Relaxed structures: GaAsO4

Biaxial strain was applied to GaAsO4 in the (10-10) plane. Positive strain is tensile. The atoms and the rest of the lattice relaxed, so that the only stress is the imposed one.

GaAsO4 (P3121), -0.8% biaxial strain in the (10-10) plane, relaxed in PBEsol (VASP):
{"group": "C2", "cell": {"a": 8.73, "b": 4.965, "c": 11.401, "beta": 90.04}, "sites": [["As", "2a", 0, 0.5544, 0], ["As", "4c", 0.2241, 0.2233, 0.3338], ["Ga", "2b", 0, 0.5527, 0.5], ["Ga", "4c", 0.2246, 0.2248, 0.834], ["O", "4c", 0.0383, 0.3567, 0.8809], ["O", "4c", 0.0484, 0.3454, 0.3712], ["O", "4c", 0.1485, 0.7601, 0.0378], ["O", "4c", 0.1584, 0.7693, 0.5479], ["O", "4c", 0.1989, 0.8929, 0.2976], ["O", "4c", 0.1993, 0.874, 0.7875]]}

GaAsO4 (P3121), +0.8% biaxial strain in the (10-10) plane, relaxed in PBEsol (VASP):
{"group": "C2", "cell": {"a": 8.612, "b": 5.045, "c": 11.585, "beta": 90.0}, "sites": [["As", "2a", 0, 0.4516, 0], ["As", "4c", 0.2245, 0.7746, 0.6671], ["Ga", "2b", 0, 0.4537, 0.5], ["Ga", "4c", 0.2258, 0.7742, 0.1672], ["O", "4c", 0.0378, 0.6435, 0.1184], ["O", "4c", 0.0471, 0.6516, 0.6292], ["O", "4c", 0.1508, 0.2501, 0.9624], ["O", "4c", 0.1599, 0.2399, 0.4519], ["O", "4c", 0.1957, 0.1164, 0.2166], ["O", "4c", 0.196, 0.097, 0.7063]]}

GaAsO4 (P3121), +1.6% biaxial strain in the (10-10) plane, relaxed in PBEsol (VASP):
{"group": "C2", "cell": {"a": 8.562, "b": 5.085, "c": 11.676, "beta": 90.03}, "sites": [["As", "2a", 0, 0.5454, 0], ["As", "4c", 0.2248, 0.2265, 0.3324], ["Ga", "2b", 0, 0.5427, 0.5], ["Ga", "4c", 0.2263, 0.2265, 0.8322], ["O", "4c", 0.0377, 0.3563, 0.8821], ["O", "4c", 0.0466, 0.3493, 0.3708], ["O", "4c", 0.1518, 0.745, 0.0376], ["O", "4c", 0.1603, 0.7556, 0.5484], ["O", "4c", 0.1943, 0.8886, 0.7813], ["O", "4c", 0.195, 0.9081, 0.2916]]}

GaAsO4 (P3121), +1.6% biaxial strain in the (10-10) plane, other dimensions held, relaxed in PBEsol (VASP):
{"group": "C2", "cell": {"a": 8.668, "b": 5.085, "c": 11.676, "beta": 90.0}, "sites": [["As", "2a", 0, 0.4551, 0], ["As", "4c", 0.2261, 0.7729, 0.6672], ["Ga", "2b", 0, 0.4569, 0.5], ["Ga", "4c", 0.2272, 0.7727, 0.1673], ["O", "4c", 0.0406, 0.6448, 0.1172], ["O", "4c", 0.0501, 0.6516, 0.628], ["O", "4c", 0.1495, 0.2554, 0.9613], ["O", "4c", 0.158, 0.2441, 0.4507], ["O", "4c", 0.1963, 0.1109, 0.2181], ["O", "4c", 0.1974, 0.0917, 0.7078]]}
